Relaxed structures: Zr4In2BO

Hydrostatic pressure was applied to Zr4In2BO. The atoms and the lattice relaxed at each pressure.

Zr4In2BO (P-3m1), at 2 GPa, relaxed in PBEsol:
{"group": "P-3m1", "cell": {"a": 3.373, "c": 14.497}, "sites": [["B", "1a", 0, 0, 0], ["In", "2d", "1/3", "2/3", 0.7426], ["O", "1b", 0, 0, 0.5], ["Zr", "2d", "1/3", "2/3", 0.0886], ["Zr", "2d", "1/3", "2/3", 0.4207]]}

Zr4In2BO (P-3m1), at 4 GPa, relaxed in PBEsol:
{"group": "P-3m1", "cell": {"a": 3.355, "c": 14.432}, "sites": [["B", "1a", 0, 0, 0], ["In", "2d", "1/3", "2/3", 0.7428], ["O", "1b", 0, 0, 0.5], ["Zr", "2d", "1/3", "2/3", 0.089], ["Zr", "2d", "1/3", "2/3", 0.4202]]}

Zr4In2BO (P-3m1), at 6 GPa, relaxed in PBEsol:
{"group": "P-3m1", "cell": {"a": 3.337, "c": 14.371}, "sites": [["B", "1a", 0, 0, 0], ["In", "2d", "1/3", "2/3", 0.743], ["O", "1b", 0, 0, 0.5], ["Zr", "2d", "1/3", "2/3", 0.0893], ["Zr", "2d", "1/3", "2/3", 0.4197]]}

Zr4In2BO (P-3m1), at 8 GPa, relaxed in PBEsol:
{"group": "P-3m1", "cell": {"a": 3.321, "c": 14.319}, "sites": [["B", "1a", 0, 0, 0], ["In", "2d", "1/3", "2/3", 0.7432], ["O", "1b", 0, 0, 0.5], ["Zr", "2d", "1/3", "2/3", 0.0897], ["Zr", "2d", "1/3", "2/3", 0.4192]]}
